Sn2PtS5Se (Cm)

The starting structure is that of SnS2 (P-3m1), with 1/6 of the S replaced by Se and 1/3 of the Sn replaced by Pt in one ordered arrangement.

The geometry is from PBE+D3(BJ) (VASP, 450 eV cutoff) under symmetry constraints. Single-point runs followed with the hybrid HSE06@PBE (GPAW). Values from the machine-learned potential SevenNet-0+D3(BJ) follow a separate relaxation.

Computing times, on virtual CPUs of a shared server
Method | k-points | One run
PBE+D3(BJ) (VASP) | 7×5×7 | not given
r2SCAN+rVV10 (VASP) | 7×5×7 | not given
HSE06@PBE (GPAW) | 4×3×4 | 10 min on 8 CPUs
SevenNet-0+D3(BJ) | n/a | under 1 s on 1 CPU
One run is the wall time to compute the 9-atom cell from scratch, at fixed geometry with those k-points, plus any analysis of its bands, orbitals and charges, which differs between methods.

The HSE06@PBE k-mesh misses a band edge, which was reached by a step of 0.18 eV along the PBE+D3(BJ) bands. Spin-orbit coupling is left out of the properties listed below, though the crystal holds Pt. The formation energy's elemental references include the S8 molecule.

data_Sn2PtS5Se
_symmetry_space_group_name_H-M 'Cm'
_symmetry_Int_Tables_number 8
_cell_length_a 18.936
_cell_length_b 3.678
_cell_length_c 5.546
_cell_angle_alpha 90
_cell_angle_beta 90.75
_cell_angle_gamma 90
loop_
_atom_site_label
_atom_site_fract_x
_atom_site_fract_y
_atom_site_fract_z
S1 0.8882 0 0.74
S2 0.447 0 0.2697
S3 0.7692 0 0.2544
S4 0.5624 0 0.7473
S5 0.1177 0 0.2318
Se1 0.2149 0 0.7472
Sn1 0.0009 0 0.9947
Sn2 0.3344 0 0.0138
Pt1 0.6654 0 0.0012

Method | Band gap (eV) | Formation energy (eV/atom) | Volume per atom (Å³) | Bulk modulus (GPa)
PBE+D3(BJ) | 0.83 | −0.502 | 21.45 | n/a
HSE06@PBE | 1.41 | n/a | n/a | n/a
SevenNet-0+D3(BJ) | n/a | −0.490 | 20.80 | 44

In PBE+D3(BJ) the gap is indirect; the valence edge is mainly S p and Se p; the conduction edge is mainly Pt d and S p.

At 0 K, SevenNet-0+D3(BJ) finds no imaginary vibration in a supercell of 72 atoms.